Relaxed structures: SiC

The amount of Al in SiC was varied, by putting it in place of one Si atom (site 3 of 5) in cells of 30 and 10 atoms. In each cell the atoms and the lattice relaxed.

Al substituting for Si (site 3 of 5) in SiC (R3m), 6.67% Al, relaxed in PBEsol (Quantum ESPRESSO):
30
Lattice="4.6323 2.6764 -0.0007 4.6306 -2.6735 -0.0015 -1.5405 0.8894 -12.6426" pbc="T T T"
C 1.54 0.894 -12.631
C 4.641 0.896 -12.632
C 3.091 3.558 -12.631
Si 1.548 -0.891 -12.008
Si 4.631 -0.89 -12.012
Si 3.09 1.78 -12.008
C 1.546 -0.892 -10.108
C 4.632 -0.891 -10.116
C 3.09 1.782 -10.108
Si 3.092 -1.783 -9.489
Si 1.544 0.892 -9.488
Si 4.634 0.889 -9.489
C 3.095 -1.78 -7.603
C 1.54 0.895 -7.602
C 4.634 0.885 -7.603
Si 3.083 0.004 -6.96
Si 6.185 0.005 -6.96
Si 4.635 2.666 -6.959
C 3.017 0.042 -5.096
C 6.246 0.042 -5.096
C 4.633 2.595 -5.095
Si 1.546 -0.892 -4.43
Al 4.634 -0.892 -4.416
Si 3.091 1.783 -4.43
C 1.544 -0.891 -2.521
C 3.089 1.784 -2.521
C 4.632 -0.891 -2.434
Si 0 0.005 -1.889
Si 3.092 -0.002 -1.89
Si 6.171 0 -1.891
